Relaxed structures: Si3CO8

In Si3CO8, one Si atom in 12 (site 2 of 2) was replaced by Al or In. All runs used one cell of 48 atoms, in which the atoms and the lattice relaxed.

Al substituting for Si (site 2 of 2) in Si3CO8 (C2), 1 in 12, spin-polarized, relaxed in PBEsol:
48
Lattice="6.5924 0.0319 -6.499 -0.0069 -6.6172 6.5241 -0.0545 -6.6148 -6.5216" pbc="T T T"
O 4.508 -6.292 -9.413
O 6.277 -7.813 -8.415
Si 5.28 -6.603 -8.022
O 6.309 -11.775 -7.58
O 6.238 -5.323 -7.624
O 4.324 -7.042 -6.781
C 3.233 -7.864 -6.505
C 6.542 -4.547 -6.521
O 2.152 -7.022 -6.269
O 5.471 -3.685 -6.282
O 5.535 -10.19 -6.209
O 3.527 -8.609 -5.375
O 0.279 -5.279 -5.41
O 3.516 -2.033 -5.402
Si 4.523 -9.857 -4.968
Si 1.209 -6.582 -5.014
Si 4.518 -3.292 -5.018
O 3.557 -11.111 -4.632
O 0.204 -7.791 -4.624
O 3.515 -4.488 -4.624
O 5.322 -2.945 -3.656
O 5.277 -9.568 -3.565
O 1.979 -6.261 -3.629
Si 3.253 -11.957 -3.282
Si -0.052 -8.671 -3.284
Si 3.299 -5.38 -3.275
O 4.573 -6.295 -2.988
O 1.23 -9.583 -2.895
O 1.278 -3.042 -2.899
O 3.001 -11.11 -1.92
O 3.058 -4.54 -1.896
O 6.387 -7.88 -1.778
Si 2.025 -9.887 -1.513
Al 5.345 -6.545 -1.465
Si 2.042 -3.341 -1.498
O 2.999 -8.619 -1.115
O 2.996 -2.064 -1.066
O 1.072 -3.795 -0.26
O 1.126 -10.258 -0.199
O 4.238 -6.982 -0.151
C 0.018 -11.08 0.012
C 3.218 -7.851 0.017
O 2.065 -7.092 0.247
O 0.187 -5.362 1.097
Si 1.166 -6.61 1.535
O 0.221 -7.83 1.986
O 2.012 -6.23 2.856
Si -0.017 -8.706 3.339

In substituting for Si (site 2 of 2) in Si3CO8 (C2), 1 in 12, spin-polarized, relaxed in PBEsol:
48
Lattice="6.6732 0.0934 -6.5681 -0.0763 -6.6668 6.5862 -0.0765 -6.6317 -6.5503" pbc="T T T"
O 4.681 -6.26 -9.586
O 6.402 -7.81 -8.58
Si 5.407 -6.602 -8.174
O 5.858 -11.11 -7.78
O 6.382 -5.345 -7.735
O 4.414 -7.049 -6.966
C 3.356 -7.868 -6.57
O 2.259 -7.035 -6.375
O 5.605 -3.67 -6.433
O 5.996 -9.956 -5.862
O 3.712 -8.487 -5.385
O 3.502 -2.269 -5.389
Si 1.134 -6.611 -5.272
Si 4.683 -3.391 -5.115
Si 4.696 -9.711 -4.892
O 3.792 -11.049 -4.736
O 0.337 -7.898 -4.712
O 3.856 -4.707 -4.708
O 1.693 -5.841 -3.967
O 5.489 -2.927 -3.8
Si 3.402 -11.93 -3.424
O 5.247 -9.407 -3.403
Si 0.008 -8.745 -3.366
Si 3.165 -5.431 -3.426
O 4.058 -6.668 -2.95
O 1.268 -9.67 -2.937
Si 6.477 -8.479 -2.866
O 1.237 -2.816 -2.805
O 3.152 -11.092 -2.051
O 3.033 -4.493 -2.088
Si 2.062 -10.003 -1.566
Si 2.072 -3.311 -1.513
O 6.308 -7.864 -1.402
In 5.021 -6.337 -1.173
O 2.887 -8.687 -1.011
O 3.147 -2.174 -0.998
O 1.212 -10.651 -0.32
O 1.153 -3.9 -0.29
C -0.097 -11.035 -0.094
C -0.005 -4.646 -0.072
C 2.911 -8.066 0.223
O 3.675 -6.955 0.266
O -0.092 -12.312 0.599
O 1.61 -7.706 0.56
O 0.179 -5.401 1.069
Si 1.046 -6.645 1.691
O -0.049 -7.456 2.529
O 2.167 -6.14 2.722
